Monoclinic Ta5Mo3 from first principles

The starting structure is a calculated one from the Alexandria database (agm003264767).

r2SCAN: meta-GGA DFT (our DFT code), gave the structure
HSE06: hybrid DFT (our DFT code), at the r2SCAN geometry
PBEsol: plane-wave DFT (our DFT code), relaxed for itself

Computing times, on virtual CPUs of a shared AMD EPYC server
Method | k-points | One run
r2SCAN (our DFT code) | 12×12×5 | 2.1 min on 1 CPU
r2SCAN (VASP) | 12×12×5 | not given
PBEsol (our DFT code) | 12×12×5 | 92 s on 1 CPU
r2SCAN+SOC (our DFT code) | 12×12×5 | 89 s on 6 CPUs
r2SCAN-L (VASP) | 12×12×5 | not given
HSE06 (our DFT code) | 11×11×5 | 71 s on 12 CPUs
HISS (our DFT code) | 11×11×5 | 59 s on 12 CPUs
One run is the wall time to compute the 8-atom cell from scratch, at fixed geometry with those k-points, plus any analysis of its bands, orbitals and charges, which differs between methods.

HSE06 tends to make a metal's bands too wide and its moments too large, so a GGA is often nearer to measurement. The density of states is a broadened average over interpolated bands, and can be 20% or more from the value at the Fermi level itself.

The crystal is monoclinic (C2/m). Its primitive cell in JSON:
{"lattice_angstrom": [[5.1484, -1.6106, -0.0096], [5.1484, 1.6106, -0.0096], [-4.2741, 0.0, 8.2161]], "species": ["Mo", "Mo", "Mo", "Ta", "Ta", "Ta", "Ta", "Ta"], "fractional": [[0.0, 0.0, 0.5], [0.2532, 0.2532, 0.8824], [0.7468, 0.7468, 0.1176], [0.0, 0.0, 0.0], [0.2559, 0.2559, 0.3724], [0.7441, 0.7441, 0.6276], [0.4959, 0.4959, 0.2567], [0.5041, 0.5041, 0.7433]]}

At 0 K, PBEsol finds no imaginary vibration at the zone centre.

Property | r2SCAN | HSE06 | PBEsol
Formation energy (eV/atom) | −0.152 | n/a | −0.143
Volume per atom (Å³) | 17.02 | n/a | 16.66
Bulk modulus (GPa) | n/a | n/a | 233
Density of states at E_F (states/eV per atom) | 0.77 | 0.65 | 0.79
Shear modulus (GPa) | n/a | n/a | 84

It has no band gap in r2SCAN, and the states at the Fermi level are mainly Ta d and Mo d. It has none in HSE06 or HISS either. The machine-learned potential PET-MAD-S 1.6 disagrees on the bulk modulus, giving 167 GPa.